Relaxed structures: Ta2CuAl

Films of Ta2CuAl with (110) faces were cut to different thicknesses. Each has the bulk's composition, and bare surfaces. Indices refer to the conventional cell of the ordered crystal (Pmmm). On the tetragonal axes of the simpler crystal in which Al and Cu aren't told apart, (110) is of the type {101}. The in-plane lattice was held at the bulk's, and all atoms relaxed.

Ta2CuAl (Pmmm), relaxed in PBEsol (Quantum ESPRESSO):
{"group": "Pmmm", "cell": {"a": 2.81, "b": 3.968, "c": 5.525}, "sites": [["Al", "1a", 0, 0, 0], ["Cu", "1c", 0, 0, 0.5], ["Ta", "2t", 0.5, 0.5, 0.2531]]}

The (110) surface of Ta2CuAl (Pmmm), 4.6 Å film, relaxed in PBEsol (Quantum ESPRESSO):
8
Lattice="5.525 0 0 0 4.8624 0 0 0 15.2972" pbc="T T F"
Al 0 3.643 6.016
Cu 2.763 3.643 6.306
Ta 1.354 1.212 6.792
Ta 4.171 1.212 6.792
Ta 1.354 3.645 8.506
Ta 4.171 3.645 8.506
Cu 2.763 1.214 8.991
Al 0 1.214 9.281

The (110) surface of Ta2CuAl (Pmmm), 6.9 Å film, relaxed in PBEsol (Quantum ESPRESSO):
12
Lattice="5.525 0 0 0 4.8624 0 0 0 17.5945" pbc="T T F"
Al 0 3.232 6.328
Ta 1.395 0.813 6.569
Ta 4.13 0.813 6.569
Cu 2.763 3.253 6.607
Al 0 1.617 8.797
Cu 2.763 1.617 8.797
Ta 1.383 4.049 8.797
Ta 4.142 4.049 8.797
Ta 1.395 2.422 11.026
Ta 4.13 2.422 11.026
Cu 2.763 4.844 10.988
Al 0 0.003 11.267

The (110) surface of Ta2CuAl (Pmmm), 9.2 Å film, relaxed in PBEsol (Quantum ESPRESSO):
16
Lattice="5.525 0 0 0 4.8624 0 0 0 19.8917" pbc="T T F"
Al 0 3.332 6.192
Ta 1.372 0.911 6.606
Ta 4.153 0.911 6.606
Cu 2.763 3.333 6.552
Ta 1.391 3.993 8.743
Ta 4.134 3.993 8.743
Al 0 1.575 8.866
Cu 2.763 1.582 8.865
Al 0 0.038 11.026
Cu 2.763 0.03 11.026
Ta 1.391 2.482 11.149
Ta 4.134 2.482 11.149
Ta 1.372 0.702 13.286
Ta 4.153 0.702 13.286
Cu 2.763 3.142 13.34
Al 0 3.143 13.7
